Relaxed structures: KAgSe

In KAgSe, every K atom was replaced by Li, Na or Cs. Each began in the structure of KAgSe, and the atoms and the lattice relaxed within its symmetry.

KAgSe (P63/mmc), relaxed in BEEF-vdW (VASP):
{"group": "P6_3/mmc", "cell": {"a": 4.643, "c": 9.468}, "sites": [["Ag", "2c", "1/3", "2/3", 0.25], ["K", "2a", 0, 0, 0], ["Se", "2d", "1/3", "2/3", 0.75]]}

KAgSe (P63/mmc), relaxed in LDA (SIESTA):
{"group": "P6_3/mmc", "cell": {"a": 4.47, "c": 8.728}, "sites": [["Ag", "2c", "1/3", "2/3", 0.25], ["K", "2a", 0, 0, 0], ["Se", "2d", "1/3", "2/3", 0.75]]}

LiAgSe (P63/mmc), unstable to distortion according to a learned potential, relaxed in PBEsol (Quantum ESPRESSO):
{"group": "P6_3/mmc", "cell": {"a": 4.44, "c": 6.503}, "sites": [["Ag", "2c", "1/3", "2/3", 0.25], ["Li", "2a", 0, 0, 0], ["Se", "2d", "1/3", "2/3", 0.75]]}

LiAgSe (P63/mmc), unstable to distortion according to a learned potential, relaxed in r2SCAN (VASP):
{"group": "P6_3/mmc", "cell": {"a": 4.469, "c": 6.709}, "sites": [["Ag", "2c", "1/3", "2/3", 0.25], ["Li", "2a", 0, 0, 0], ["Se", "2d", "1/3", "2/3", 0.75]]}

LiAgSe (P63/mmc), unstable to distortion according to a learned potential, relaxed in BEEF-vdW (VASP):
{"group": "P6_3/mmc", "cell": {"a": 4.546, "c": 6.812}, "sites": [["Ag", "2c", "1/3", "2/3", 0.25], ["Li", "2a", 0, 0, 0], ["Se", "2d", "1/3", "2/3", 0.75]]}

LiAgSe (P63/mmc), unstable to distortion according to a learned potential, relaxed in LDA (SIESTA) (doubtful: it relaxed to a cell whose proportions differ from the given one's by over 8%):
{"group": "P6_3/mmc", "cell": {"a": 4.489, "c": 6.106}, "sites": [["Ag", "2c", "1/3", "2/3", 0.25], ["Li", "2a", 0, 0, 0], ["Se", "2d", "1/3", "2/3", 0.75]]}

NaAgSe (P63/mmc), relaxed in BEEF-vdW (VASP):
{"group": "P6_3/mmc", "cell": {"a": 4.584, "c": 7.777}, "sites": [["Ag", "2c", "1/3", "2/3", 0.25], ["Na", "2a", 0, 0, 0], ["Se", "2d", "1/3", "2/3", 0.75]]}

NaAgSe (P63/mmc), relaxed in LDA (SIESTA):
{"group": "P6_3/mmc", "cell": {"a": 4.467, "c": 7.196}, "sites": [["Ag", "2c", "1/3", "2/3", 0.25], ["Na", "2a", 0, 0, 0], ["Se", "2d", "1/3", "2/3", 0.75]]}

CsAgSe (P63/mmc), relaxed in PBEsol (Quantum ESPRESSO):
{"group": "P6_3/mmc", "cell": {"a": 4.511, "c": 10.561}, "sites": [["Ag", "2c", "1/3", "2/3", 0.25], ["Cs", "2a", 0, 0, 0], ["Se", "2d", "1/3", "2/3", 0.75]]}

CsAgSe (P63/mmc), relaxed in r2SCAN (VASP):
{"group": "P6_3/mmc", "cell": {"a": 4.585, "c": 10.734}, "sites": [["Ag", "2c", "1/3", "2/3", 0.25], ["Cs", "2a", 0, 0, 0], ["Se", "2d", "1/3", "2/3", 0.75]]}

CsAgSe (P63/mmc), relaxed in BEEF-vdW (VASP):
{"group": "P6_3/mmc", "cell": {"a": 4.702, "c": 10.941}, "sites": [["Ag", "2c", "1/3", "2/3", 0.25], ["Cs", "2a", 0, 0, 0], ["Se", "2d", "1/3", "2/3", 0.75]]}

CsAgSe (P63/mmc), relaxed in LDA (SIESTA):
{"group": "P6_3/mmc", "cell": {"a": 4.508, "c": 10.169}, "sites": [["Ag", "2c", "1/3", "2/3", 0.25], ["Cs", "2a", 0, 0, 0], ["Se", "2d", "1/3", "2/3", 0.75]]}
